Relaxed structures: Zn3STe2

In Zn3STe2, a fraction x of the Zn atoms was replaced by Mg. Every composition used one cell of 12 atoms with 6 of these sites, and the atoms and the lattice relaxed.

Zn3STe2 (Imm2), relaxed in r2SCAN+rVV10 (our DFT code):
{"group": "Imm2", "cell": {"a": 4.14, "b": 12.419, "c": 5.813}, "sites": [["S", "2b", 0, 0.5, 0.7223], ["Te", "4d", 0, 0.1645, 0.7288], ["Zn", "2a", 0, 0, 0.0125], ["Zn", "4d", 0, 0.3482, 0.9571]]}

Zn3STe2 (started in Imm2), relaxed in HISS (our DFT code):
{"group": "Cm", "cell": {"a": 7.172, "b": 12.469, "c": 4.154, "beta": 125.39}, "sites": [["S", "2a", 0.2768, 0.5, 0.2769], ["Te", "4b", 0.2715, 0.1645, 0.2716], ["Zn", "2a", 0.4885, 0.5, 0.9884], ["Zn", "4b", 0.0427, 0.348, 0.0426]]}

Zn3STe2 (Imm2), relaxed in LDA (CP2K):
{"group": "Imm2", "cell": {"a": 4.097, "b": 12.292, "c": 5.758}, "sites": [["S", "2b", 0, 0.5, 0.7219], ["Te", "4d", 0, 0.1645, 0.7289], ["Zn", "2a", 0, 0, 0.0132], ["Zn", "4d", 0, 0.3485, 0.9568]]}

MgZn5S2Te4 (Cm), relaxed in PBEsol (our DFT code):
{"group": "Cm", "cell": {"a": 7.192, "b": 12.453, "c": 7.191, "beta": 108.78}, "sites": [["Mg", "2a", 0.4848, 0.5, 0.0149], ["S", "2a", 0.1232, 0.5, 0.8521], ["S", "2a", 0.1476, 0, 0.3772], ["Te", "4b", 0.1384, 0.1691, 0.8615], ["Te", "4b", 0.1395, 0.3363, 0.3606], ["Zn", "2a", 0.4963, 0, 0.504], ["Zn", "4b", 0.0182, 0.3482, 0.9763], ["Zn", "4b", 0.0248, 0.1543, 0.4807]]}

MgZn5S2Te4 (Cm), relaxed in r2SCAN (our DFT code):
{"group": "Cm", "cell": {"a": 7.243, "b": 12.546, "c": 7.243, "beta": 108.9}, "sites": [["Mg", "2a", 0.4862, 0.5, 0.0138], ["S", "2a", 0.125, 0.5, 0.8537], ["S", "2a", 0.1458, 0, 0.3755], ["Te", "4b", 0.1386, 0.1686, 0.8616], ["Te", "4b", 0.1389, 0.3364, 0.3609], ["Zn", "2a", 0.4959, 0, 0.5043], ["Zn", "4b", 0.0186, 0.3479, 0.9763], ["Zn", "4b", 0.0243, 0.1543, 0.4808]]}

MgZn5S2Te4 (Cm), relaxed in r2SCAN+rVV10 (our DFT code):
{"group": "Cm", "cell": {"a": 7.207, "b": 12.489, "c": 7.206, "beta": 108.82}, "sites": [["Mg", "2a", 0.4854, 0.5, 0.0144], ["S", "2a", 0.1248, 0.5, 0.8531], ["S", "2a", 0.1465, 0, 0.3757], ["Te", "4b", 0.1382, 0.1685, 0.8617], ["Te", "4b", 0.1392, 0.3364, 0.3608], ["Zn", "2a", 0.496, 0, 0.5043], ["Zn", "4b", 0.0184, 0.348, 0.9762], ["Zn", "4b", 0.0247, 0.1543, 0.4807]]}

MgZn5S2Te4 (Cm), relaxed in HISS (our DFT code):
{"group": "Cm", "cell": {"a": 7.239, "b": 12.533, "c": 7.237, "beta": 108.96}, "sites": [["Mg", "2a", 0.0133, 0, 0.9868], ["S", "2a", 0.3547, 0.5, 0.6249], ["S", "2a", 0.3745, 0, 0.1457], ["Te", "4b", 0.3613, 0.3315, 0.1385], ["Te", "4b", 0.3613, 0.1636, 0.639], ["Zn", "2a", 0.0043, 0.5, 0.4956], ["Zn", "4b", 0.476, 0.3457, 0.5194], ["Zn", "4b", 0.4813, 0.1522, 0.0235]]}

Mg3Zn3S2Te4 (P1), relaxed in PBEsol (our DFT code):
12
Lattice="-4.2091 -0.0185 -5.9604 4.2087 -0.0161 -5.9601 2.1025 -6.4486 -2.9985" pbc="T T T"
Zn 2.088 -6.465 -14.874
Te 2.113 -4.432 -10.486
Mg 2.111 -1.957 -9.259
S 0.006 -6.449 -7.747
Te -0.048 -2.074 -7.57
Te 4.254 -2.058 -7.54
Mg 0.015 -4.519 -6.263
Mg 4.191 -4.556 -6.247
Zn 0.014 -0.061 -5.909
S 2.096 -0.111 -4.677
Te 2.093 -4.279 -4.465
Zn 2.096 -1.931 -3.209

Mg3Zn3S2Te4 (P1), relaxed in r2SCAN (our DFT code):
12
Lattice="-4.247 -0.0152 -5.9884 4.2473 -0.0133 -5.9886 2.1222 -6.4773 -3.0095" pbc="T T T"
Zn 2.114 -6.492 -14.945
Te 2.132 -4.44 -10.541
Mg 2.129 -1.964 -9.293
S 0.007 -6.477 -7.758
Te -0.046 -2.084 -7.608
Te 4.291 -2.072 -7.584
Mg 4.235 -4.568 -6.271
Mg 0.01 -4.532 -6.285
Zn 0.01 -0.053 -5.94
S 2.116 -0.097 -4.69
Te 2.114 -4.307 -4.504
Zn 2.117 -1.945 -3.227

Mg3Zn3S2Te4 (P1), relaxed in r2SCAN+rVV10 (our DFT code):
12
Lattice="-4.226 -0.0163 -5.9614 4.2261 -0.014 -5.9615 2.1113 -6.454 -2.9969" pbc="T T T"
Zn 2.101 -6.468 -14.874
Te 2.121 -4.428 -10.494
Mg 2.118 -1.96 -9.256
S 0.006 -6.455 -7.73
Te -0.045 -2.078 -7.573
Te 4.269 -2.062 -7.547
Mg 0.012 -4.518 -6.26
Mg 4.212 -4.551 -6.247
Zn 0.012 -0.056 -5.909
S 2.106 -0.098 -4.671
Te 2.103 -4.289 -4.48
Zn 2.106 -1.937 -3.212

Mg3Zn3S2Te4 (P1), relaxed in HISS (our DFT code):
12
Lattice="-4.2336 -0.0148 -5.9886 4.2338 -0.0132 -5.9887 2.1156 -6.4635 -3.0093" pbc="T T T"
Zn 2.108 -6.479 -14.944
Te 2.125 -4.428 -10.543
Mg 2.121 -1.96 -9.291
S 0.006 -6.463 -7.753
Te -0.045 -2.079 -7.608
Te 4.277 -2.069 -7.585
Mg 4.222 -4.556 -6.272
Mg 0.01 -4.52 -6.286
Zn 0.01 -0.05 -5.939
S 2.11 -0.094 -4.687
Te 2.108 -4.301 -4.507
Zn 2.11 -1.945 -3.231

Mg3Zn3S2Te4 (P1), relaxed in LDA (CP2K):
12
Lattice="-4.1861 -0.0185 -5.9231 4.1884 -0.0167 -5.9246 2.0928 -6.4149 -2.9812" pbc="T T T"
Zn 2.087 -6.434 -14.774
Te 2.106 -4.428 -10.425
Mg 2.099 -1.964 -9.201
S 0.011 -6.42 -7.713
Te -0.055 -2.057 -7.529
Te 4.243 -2.037 -7.502
Mg 0.024 -4.489 -6.222
Mg 4.159 -4.522 -6.202
Zn 0.016 -0.07 -5.86
S 2.089 -0.114 -4.662
Te 2.081 -4.254 -4.425
Zn 2.086 -1.908 -3.201

Mg5ZnS2Te4 (Cm), relaxed in HSE06 (our DFT code):
{"group": "Cm", "cell": {"a": 7.474, "b": 13.15, "c": 7.474, "beta": 109.16}, "sites": [["Mg", "2a", 0.0099, 0, 0.9904], ["Mg", "4b", 0.4734, 0.3482, 0.5207], ["Mg", "4b", 0.4807, 0.1494, 0.0253], ["S", "2a", 0.3494, 0.5, 0.6335], ["S", "2a", 0.3661, 0, 0.151], ["Te", "4b", 0.367, 0.1594, 0.6327], ["Te", "4b", 0.3685, 0.3352, 0.1319], ["Zn", "2a", 0.0019, 0.5, 0.4977]]}

Mg5ZnS2Te4 (Cm), relaxed in PBEsol (our DFT code):
{"group": "Cm", "cell": {"a": 7.42, "b": 13.116, "c": 7.42, "beta": 109.02}, "sites": [["Mg", "2a", 0.0115, 0, 0.9893], ["Mg", "4b", 0.4713, 0.3481, 0.5208], ["Mg", "4b", 0.482, 0.1485, 0.026], ["S", "2a", 0.3444, 0.5, 0.6321], ["S", "2a", 0.3677, 0, 0.1555], ["Te", "4b", 0.3667, 0.1583, 0.6319], ["Te", "4b", 0.3707, 0.3349, 0.1308], ["Zn", "2a", 0.0013, 0.5, 0.4979]]}

Mg5ZnS2Te4 (Cm), relaxed in r2SCAN (our DFT code):
{"group": "Cm", "cell": {"a": 7.463, "b": 13.156, "c": 7.462, "beta": 109.02}, "sites": [["Mg", "2a", 0.4896, 0.5, 0.0099], ["Mg", "4b", 0.0189, 0.3507, 0.9743], ["Mg", "4b", 0.0273, 0.1519, 0.4795], ["S", "2a", 0.1331, 0.5, 0.8474], ["S", "2a", 0.1523, 0, 0.3673], ["Te", "4b", 0.131, 0.1648, 0.8684], ["Te", "4b", 0.133, 0.3412, 0.3675], ["Zn", "2a", 0.4984, 0, 0.5022]]}

Mg5ZnS2Te4 (Cm), relaxed in r2SCAN+rVV10 (our DFT code):
{"group": "Cm", "cell": {"a": 7.429, "b": 13.116, "c": 7.428, "beta": 108.96}, "sites": [["Mg", "2a", 0.0111, 0, 0.9895], ["Mg", "4b", 0.4721, 0.348, 0.5207], ["Mg", "4b", 0.4814, 0.1491, 0.0259], ["S", "2a", 0.3468, 0.5, 0.6326], ["S", "2a", 0.3671, 0, 0.1533], ["Te", "4b", 0.3668, 0.1587, 0.6324], ["Te", "4b", 0.3696, 0.3352, 0.1313], ["Zn", "2a", 0.0016, 0.5, 0.4976]]}

Mg5ZnS2Te4 (Cm), relaxed in HISS (our DFT code):
{"group": "Cm", "cell": {"a": 7.45, "b": 13.123, "c": 7.449, "beta": 109.15}, "sites": [["Mg", "2a", 0.0101, 0, 0.9903], ["Mg", "4b", 0.4728, 0.3481, 0.5208], ["Mg", "4b", 0.4808, 0.1493, 0.0256], ["S", "2a", 0.3483, 0.5, 0.6328], ["S", "2a", 0.3669, 0, 0.152], ["Te", "4b", 0.3671, 0.1589, 0.6324], ["Te", "4b", 0.3688, 0.3352, 0.1317], ["Zn", "2a", 0.002, 0.5, 0.4975]]}

Mg3STe2 (Imm2), relaxed in r2SCAN+rVV10 (our DFT code):
{"group": "Imm2", "cell": {"a": 4.365, "b": 13.147, "c": 6.126}, "sites": [["Mg", "2a", 0, 0, 0.0168], ["Mg", "4d", 0, 0.3482, 0.9545], ["S", "2b", 0, 0.5, 0.7211], ["Te", "4d", 0, 0.1637, 0.7297]]}

Mg3STe2 (Imm2), relaxed in HISS (our DFT code):
{"group": "Imm2", "cell": {"a": 4.366, "b": 13.155, "c": 6.142}, "sites": [["Mg", "2b", 0, 0.5, 0.0165], ["Mg", "4d", 0, 0.1517, 0.9546], ["S", "2a", 0, 0, 0.7218], ["Te", "4d", 0, 0.3363, 0.7294]]}

Mg3STe2 (started in Imm2), relaxed in LDA (CP2K):
{"group": "Cm", "cell": {"a": 7.501, "b": 13.113, "c": 4.354, "beta": 125.45}, "sites": [["Mg", "2a", 0.016, 0, 0.0178], ["Mg", "4b", 0.4553, 0.1515, 0.9547], ["S", "2a", 0.2204, 0, 0.7213], ["Te", "4b", 0.2296, 0.336, 0.7289]]}
